Relaxed structures: InBi

Films of InBi with (110) faces were cut to different thicknesses. Each has the bulk's composition, and bare surfaces. The in-plane lattice was held at the bulk's, and all atoms relaxed.

The (110) surface of InBi (F-43m), 7.3 Å film, relaxed in PBE (Quantum ESPRESSO):
6
Lattice="6.8452 0 0 0 4.8403 0 0 0 17.8444" pbc="T T F"
Bi 5.195 0 6.228
In 3.693 2.42 7.008
In 6.46 0 8.922
Bi 1.433 2.42 8.922
In 3.693 2.42 10.836
Bi 5.195 0 11.616

The (110) surface of InBi (F-43m), 12.1 Å film, relaxed in PBE (Quantum ESPRESSO):
10
Lattice="6.8452 0 0 0 4.8403 0 0 0 22.6889" pbc="T T F"
Bi 5.226 0 6.222
In 3.791 2.42 7.099
In 6.651 0 8.818
Bi 1.537 2.42 8.968
Bi 5.055 0 11.344
In 3.317 2.42 11.344
Bi 1.537 2.42 13.721
In 6.651 0 13.871
In 3.791 2.42 15.59
Bi 5.226 0 16.467
